Computed properties of Co3Ag2Cu3 (P3m1)

The starting structure is that of Cu (P6_3/mmc), with 1/4 of the Cu replaced by Ag and 3/8 of the Cu replaced by Co in one ordered arrangement.

Structure relaxed by r2SCAN in the program VASP. Also run on that structure: mBEEF (VASP). Relaxed separately: PBEsol (VASP) and the machine-learned potential MACE-MPA-0.

Computing times, on virtual CPUs of a shared Intel Xeon server
Method | k-points | One run
r2SCAN (VASP) | 16×16×2 | not given
r2SCAN (GPAW) | 16×16×2 | 11 min on 8 CPUs
PBEsol (VASP) | 16×16×2 | not given
mBEEF (VASP) | 16×16×2 | not given
MS-B86bl (VASP) | 16×16×2 | not given
MACE-MPA-0 | n/a | under 1 s on 1 CPU
PBEsol+DMFT (w2dynamics) | 14×14×2 | not given
One run is the wall time to compute the 8-atom cell from scratch, at fixed geometry with those k-points, plus any analysis of its bands, orbitals and charges, which differs between methods. DMFT's k-points and times are for primitive cells, which can have fewer atoms, and one run covers its bands and all the iterations of its loop.

r2SCAN tends to overstate a metal's moments. mBEEF is a meta-GGA that was fitted to molecules, solids and adsorption together. The density of states is a broadened average over interpolated bands, and can be 20% or more from the value at the Fermi level itself. The spins were started parallel, and another order may lie lower. The k-mesh alone can make changes of about 3% in the density of states, so its trend here is hardly resolved.

data_Co3Ag2Cu3
_symmetry_space_group_name_H-M 'P3m1'
_symmetry_Int_Tables_number 156
_cell_length_a 2.627
_cell_length_b 2.627
_cell_length_c 17.234
_cell_angle_alpha 90
_cell_angle_beta 90
_cell_angle_gamma 120
loop_
_atom_site_label
_atom_site_fract_x
_atom_site_fract_y
_atom_site_fract_z
Co1 0.3333 0.6667 0.1381
Co2 0.6667 0.3333 0.3757
Co3 0 0 0.4841
Cu1 0 0 0.0206
Cu2 0 0 0.257
Cu3 0.3333 0.6667 0.602
Ag1 0 0 0.7356
Ag2 0.6667 0.3333 0.8869

Property | Method and value
Formation energy (eV/atom) | r2SCAN gives 0.197, PBEsol gives 0.199, MACE-MPA-0 gives 0.202
Bulk modulus (GPa) | MACE-MPA-0 gives 129
Density of states within 0.4 eV of E_F (states/eV per atom) | r2SCAN gives 0.53, PBEsol gives 0.71, mBEEF gives 0.58

At 0 K, MACE-MPA-0 finds no imaginary vibration at the zone centre. In r2SCAN it is unstable against its elements.